Relaxed structures: YHSe2

Sheets with different numbers of (001) layers were taken from layered YHSe2, stacked as in the bulk. Indices refer to the conventional cell of the ordered crystal (P21/m). Each sheet stands free in vacuum, and its atoms and in-plane lattice relaxed.

YHSe2 (P21/m), relaxed in rVV10 (our DFT code):
{"group": "P2_1/m", "cell": {"a": 5.671, "b": 4.189, "c": 8.202, "beta": 90.34}, "sites": [["H", "2e", 0.0008, 0.75, 0.8897], ["Se", "2e", 0.2488, 0.75, 0.389], ["Se", "2e", 0.2643, 0.75, 0.886], ["Y", "2e", 0.2527, 0.25, 0.6391]]}

YHSe2 (P21/m), relaxed in r2SCAN+D3(BJ) (our DFT code):
{"group": "P2_1/m", "cell": {"a": 5.619, "b": 4.153, "c": 8.231, "beta": 90.07}, "sites": [["H", "2e", 0.0024, 0.75, 0.8833], ["Se", "2e", 0.2501, 0.25, 0.6079], ["Se", "2e", 0.2595, 0.25, 0.1198], ["Y", "2e", 0.251, 0.75, 0.3623]]}

YHSe2 (P21/m), relaxed in vdW-DF2 (SIESTA):
{"group": "P2_1/m", "cell": {"a": 5.731, "b": 4.286, "c": 8.632, "beta": 90.4}, "sites": [["H", "2e", 0.003, 0.75, 0.8848], ["Se", "2e", 0.251, 0.25, 0.6031], ["Se", "2e", 0.2594, 0.25, 0.1279], ["Y", "2e", 0.2501, 0.75, 0.3627]]}

A sheet of YHSe2 (P21/m), 1 layer, relaxed in HSE06+D3 (VASP):
8
Lattice="4.1516 0 0 0 5.605 0 0 0 19.3923" pbc="T T F"
H 3.114 5.489 6.345
Se 3.114 4.036 6.563
Y 1.038 4.179 8.552
Se 1.038 1.377 8.816
Se 3.114 4.18 10.577
Y 3.114 1.378 10.84
Se 1.038 1.521 12.829
H 1.038 0.068 13.047

A sheet of YHSe2 (P21/m), 1 layer, relaxed in rVV10 (our DFT code):
8
Lattice="4.1834 0 0 0 5.66 0 0 0 19.3923" pbc="T T F"
H 3.138 5.52 6.312
Se 3.138 4.05 6.548
Y 1.046 4.219 8.556
Se 1.046 1.39 8.768
Se 3.138 4.222 10.625
Y 3.138 1.392 10.837
Se 1.046 1.562 12.844
H 1.046 0.091 13.08

A sheet of YHSe2 (P21/m), 1 layer, relaxed in r2SCAN+D3(BJ) (our DFT code):
8
Lattice="4.1529 0 0 0 5.6129 0 0 0 19.3923" pbc="T T F"
H 3.115 5.49 6.359
Se 3.115 4.037 6.574
Y 1.038 4.185 8.561
Se 1.038 1.379 8.796
Se 3.115 4.186 10.597
Y 3.115 1.38 10.831
Se 1.038 1.528 12.818
H 1.038 0.075 13.033

A sheet of YHSe2 (P21/m), 1 layer, relaxed in vdW-DF2 (SIESTA):
8
Lattice="4.2723 0 0 0 5.7153 0 0 0 19.3923" pbc="T T F"
H 3.204 5.561 6.183
Se 3.204 4.088 6.494
Y 1.068 4.262 8.508
Se 1.068 1.404 8.793
Se 3.204 4.263 10.599
Y 3.204 1.404 10.884
Se 1.068 1.578 12.898
H 1.068 0.105 13.21

A sheet of YHSe2 (P21/m), 2 layers, relaxed in HSE06+D3 (VASP):
16
Lattice="4.1536 0 0 0 5.6086 0 0 0 27.5938" pbc="T T F"
H 3.115 5.463 6.187
Se 3.115 4.009 6.4
Y 1.038 4.147 8.39
Se 1.038 1.343 8.656
Se 3.115 4.146 10.41
Y 3.115 1.347 10.675
Se 1.038 1.405 12.666
H 1.038 5.544 12.736
Se 3.115 4.108 14.927
H 3.115 5.578 14.858
Y 1.038 4.166 16.919
Se 1.038 1.367 17.183
Se 3.115 4.17 18.938
Y 3.115 1.366 19.204
Se 1.038 1.504 21.194
H 1.038 0.05 21.406

A sheet of YHSe2 (P21/m), 2 layers, relaxed in rVV10 (our DFT code):
16
Lattice="4.1853 0 0 0 5.6653 0 0 0 27.5938" pbc="T T F"
H 3.139 5.513 6.295
Se 3.139 4.044 6.537
Y 1.046 4.22 8.546
Se 1.046 1.386 8.767
Se 3.139 4.221 10.608
Y 3.139 1.397 10.827
Se 1.046 1.452 12.85
H 1.046 5.623 12.887
Se 3.139 4.117 14.744
H 3.139 5.611 14.706
Y 1.046 4.171 16.767
Se 1.046 1.348 16.986
Se 3.139 4.183 18.827
Y 3.139 1.348 19.048
Se 1.046 1.525 21.057
H 1.046 0.056 21.299

A sheet of YHSe2 (P21/m), 2 layers, relaxed in r2SCAN+D3(BJ) (our DFT code):
16
Lattice="4.1529 0 0 0 5.616 0 0 0 27.5938" pbc="T T F"
H 3.115 5.476 6.339
Se 3.115 4.022 6.551
Y 1.038 4.169 8.54
Se 1.038 1.361 8.781
Se 3.115 4.169 10.569
Y 3.115 1.368 10.808
Se 1.038 1.411 12.803
H 1.038 5.556 12.827
Se 3.115 4.109 14.791
H 3.115 5.58 14.767
Y 1.038 4.152 16.785
Se 1.038 1.351 17.025
Se 3.115 4.159 18.813
Y 3.115 1.351 19.054
Se 1.038 1.498 21.043
H 1.038 0.044 21.255

A sheet of YHSe2 (P21/m), 2 layers, relaxed in vdW-DF2 (SIESTA):
16
Lattice="4.2788 0 0 0 5.7228 0 0 0 27.5938" pbc="T T F"
H 3.209 5.523 5.959
Se 3.209 4.05 6.27
Y 1.07 4.223 8.285
Se 1.07 1.36 8.577
Se 3.209 4.221 10.368
Y 3.209 1.369 10.66
Se 1.07 1.43 12.687
H 1.07 5.65 12.795
H 3.209 5.698 14.799
Se 3.209 4.195 14.907
Y 1.07 4.256 16.934
Se 1.07 1.404 17.226
Se 3.209 4.265 19.017
Y 3.209 1.402 19.309
Se 1.07 1.575 21.324
H 1.07 0.102 21.635
